Relaxed structures: RuPtNi2Al8

Shear strain was applied to RuPtNi2Al8 between [010] and [100]. The strain is the decrease of the right angle between them, in hundredths of a radian. Indices refer to the conventional cell of the ordered crystal (C2). On the tetragonal axes of the simpler crystal in which Ru and Pt aren't told apart, [010] is of the type <100> and [100] is of the type <101>. Only the atoms relaxed in the strained cells.

RuPtNi2Al8 (C2), +1.12% shear strain between [010] and [100], relaxed in PBE (VASP):
12
Lattice="-2.9674 3.9119 0.0001 3.0114 3.9453 0.0001 -0.0058 -1.0396 -7.7975" pbc="T T T"
Ru -0.745 2.888 -7.795
Al 0.368 5.174 -7.522
Al 1.164 2.821 -6.148
Ni -0.743 1.166 -5.834
Al -1.72 3.492 -5.547
Al 0.274 4.997 -4.217
Pt 2.281 3.425 -3.896
Al 0.271 1.819 -3.59
Al -1.722 3.308 -2.24
Ni -0.716 5.641 -1.964
Al 1.178 4.007 -1.637
Al 0.335 1.648 -0.29

RuPtNi2Al8 (C2), +2.25% shear strain between [010] and [100], relaxed in PBE (VASP):
12
Lattice="-2.9452 3.895 0.0001 3.0336 3.9622 0.0001 -0.0117 -1.0396 -7.7975" pbc="T T T"
Ru -0.728 2.888 -7.792
Al 0.403 5.176 -7.529
Al 1.178 2.825 -6.143
Ni -0.737 1.161 -5.834
Al -1.7 3.483 -5.543
Al 0.295 4.996 -4.222
Pt 2.301 3.44 -3.894
Al 0.289 1.818 -3.595
Al -1.704 3.299 -2.235
Ni -0.684 5.636 -1.965
Al 1.206 4.013 -1.63
Al 0.336 1.65 -0.299

RuPtNi2Al8 (C2), +3.38% shear strain between [010] and [100], relaxed in PBE (VASP):
12
Lattice="-2.923 3.8781 0.0001 3.0558 3.9791 0.0001 -0.0176 -1.0396 -7.7975" pbc="T T T"
Ru -0.711 2.887 -7.79
Al 0.438 5.179 -7.536
Al 1.193 2.829 -6.139
Ni -0.731 1.157 -5.835
Al -1.68 3.473 -5.538
Al 0.316 4.996 -4.227
Pt 2.321 3.456 -3.891
Al 0.306 1.818 -3.599
Al -1.685 3.289 -2.23
Ni -0.653 5.63 -1.966
Al 1.234 4.02 -1.622
Al 0.337 1.651 -0.308
